Relaxed structures: SnGeO4

A uniaxial stress strained SnGeO4 along [100]. Positive strain is tensile. Indices refer to the conventional cell of the ordered crystal (Cmmm). On the tetragonal axes of the simpler crystal in which Ge and Sn aren't told apart, [100] is of the type <110>. The atoms and the rest of the lattice relaxed, so that the only stress is the imposed one.

SnGeO4 (Cmmm), +0.5% uniaxial strain along [100], relaxed in PBE (VASP):
{"group": "Cmmm", "cell": {"a": 6.56, "b": 6.65, "c": 3.08}, "sites": [["Ge", "2c", 0, 0.5, 0.5], ["O", "4h", 0.2074, 0, 0.5], ["O", "4i", 0, 0.3173, 0], ["Sn", "2a", 0, 0, 0]]}

SnGeO4 (Cmmm), +1% uniaxial strain along [100], relaxed in PBE (VASP):
{"group": "Cmmm", "cell": {"a": 6.592, "b": 6.654, "c": 3.073}, "sites": [["Ge", "2c", 0, 0.5, 0.5], ["O", "4h", 0.2073, 0, 0.5], ["O", "4i", 0, 0.3175, 0], ["Sn", "2a", 0, 0, 0]]}

SnGeO4 (Cmmm), +1.5% uniaxial strain along [100], relaxed in PBE (VASP):
{"group": "Cmmm", "cell": {"a": 6.625, "b": 6.659, "c": 3.066}, "sites": [["Ge", "2c", 0, 0.5, 0.5], ["O", "4h", 0.2072, 0, 0.5], ["O", "4i", 0, 0.3176, 0], ["Sn", "2a", 0, 0, 0]]}

SnGeO4 (Cmmm), +1.5% uniaxial strain along [100], other dimensions held, relaxed in PBE (VASP):
{"group": "Cmmm", "cell": {"a": 6.625, "b": 6.645, "c": 3.087}, "sites": [["Ge", "2c", 0, 0.5, 0.5], ["O", "4h", 0.2071, 0, 0.5], ["O", "4i", 0, 0.3176, 0], ["Sn", "2a", 0, 0, 0]]}
